Relaxed structures: Hf2GaSi

Films of Hf2GaSi with (100) faces were cut to different thicknesses. Each has the bulk's composition, and bare surfaces. Indices refer to the conventional cell of the ordered crystal (Pmn21). The in-plane lattice was held at the bulk's, and all atoms relaxed.

The (100) surface of Hf2GaSi (Pmn21), 3.7 Å film, relaxed in PBEsol (Quantum ESPRESSO) (doubtful):
8
Lattice="7.0675 0 0 0 5.2984 0 0 0 14.8598" pbc="T T F"
Ga 1.54 4.694 6.15
Si 5.011 3.258 6.514
Hf 4.147 0.629 6.682
Hf 0.397 2.016 6.741
Hf 6.67 4.665 8.119
Hf 2.921 3.278 8.178
Si 2.057 0.609 8.346
Ga 5.528 2.045 8.709

The (100) surface of Hf2GaSi (Pmn21), 5.6 Å film, relaxed in PBEsol (Quantum ESPRESSO) (doubtful):
12
Lattice="7.0675 0 0 0 5.2984 0 0 0 16.7195" pbc="T T F"
Ga 1.481 4.725 6.244
Si 5.015 3.245 6.38
Hf 4.032 0.584 6.602
Hf 0.546 2.089 6.644
Si 2.034 0.702 8.36
Ga 5.551 1.9 8.36
Hf 3.008 3.313 8.36
Hf 6.559 4.59 8.36
Hf 4.032 0.584 10.117
Hf 0.546 2.089 10.076
Si 5.015 3.245 10.34
Ga 1.481 4.725 10.475

The (100) surface of Hf2GaSi (Pmn21), 7.4 Å film, relaxed in PBEsol (Quantum ESPRESSO) (doubtful):
16
Lattice="7.0675 0 0 0 5.2984 0 0 0 18.5793" pbc="T T F"
Ga 1.495 4.74 6.268
Si 5.048 3.208 6.385
Hf 4.066 0.595 6.612
Hf 0.546 2.083 6.65
Si 2.066 0.75 8.342
Hf 3.048 3.318 8.287
Hf 6.552 4.615 8.291
Ga 5.587 1.884 8.39
Si 5.002 3.399 10.237
Ga 1.48 4.533 10.189
Hf 4.02 0.669 10.292
Hf 0.516 1.966 10.288
Hf 6.522 4.732 11.929
Hf 3.001 3.245 11.967
Si 2.019 0.559 12.195
Ga 5.572 2.091 12.312
